Mg2TiSiO6 (R3)

Mg2TiSiO6 was modelled from Mg2SnGeO6 (R3; itself made from MgGeO3 by substitution) by replacing Sn by Ti, then replacing Ge by Si.

Method
The geometry is from PBE (our DFT code, 420 eV cutoff) under symmetry constraints. Single-point runs followed with the hybrid PBE0 (our DFT code). Values from the machine-learned potential MACE-MPA-0 follow a separate relaxation.

Computing times, on virtual CPUs of a shared Intel Xeon (Granite Rapids) server
Method | k-points | One run
PBE (our DFT code) | 6×6×6 | 45 s on 1 CPU
r2SCAN (VASP) | 6×6×6 | not given
PBE0 (our DFT code) | 3×3×3 | 39 s on 1 CPU
MACE-MPA-0 | n/a | under 1 s on 1 CPU
One run is the wall time to compute the 10-atom cell from scratch, at fixed geometry with those k-points, plus any analysis of its bands, orbitals and charges, which differs between methods.

In PBE, the valence edge lies off the points of symmetry and was only roughly located, which at times puts the hole mass 10% or more off.

Structure
The crystal is trigonal (R3). Its primitive cell in POSCAR format:
Mg2TiSiO6
1.0
-4.574 -1.4325 2.4812
-4.574 2.865 0
-4.574 -1.4325 -2.4812
O Mg Si Ti
6 2 1 1
Direct
0.5831 0.9544 0.1971
0.9544 0.1971 0.5831
0.1971 0.5831 0.9544
0.4646 0.0453 0.7675
0.7675 0.4646 0.0453
0.0453 0.7675 0.4646
0.6378 0.6378 0.6378
0.3553 0.3553 0.3553
0.8475 0.8475 0.8475
0.1474 0.1474 0.1474

Mg has 6 O at 2.04 to 2.20 Å; Ti has 6 O at 1.90 to 2.06 Å; Si has 6 O at 1.77 to 1.88 Å.

Properties
Property | Method and value
Band gap (eV) | PBE gives 3.40, PBE0 gives 5.90
Formation energy (eV/atom) | PBE gives −2.789, MACE-MPA-0 gives −2.961
Volume per atom (Å³) | PBE gives 9.75, MACE-MPA-0 gives 9.79
Bulk modulus (GPa) | PBE gives 173, MACE-MPA-0 gives 168
Harmonic-mean electron mass (m_e) | PBE gives 2.113
Harmonic-mean hole mass (m_e) | PBE gives 1.69

In PBE the gap is indirect; the valence edge is mainly O p; the conduction edge is mainly Ti d.

Stability
At 0 K, PBE finds no imaginary vibration at the zone centre.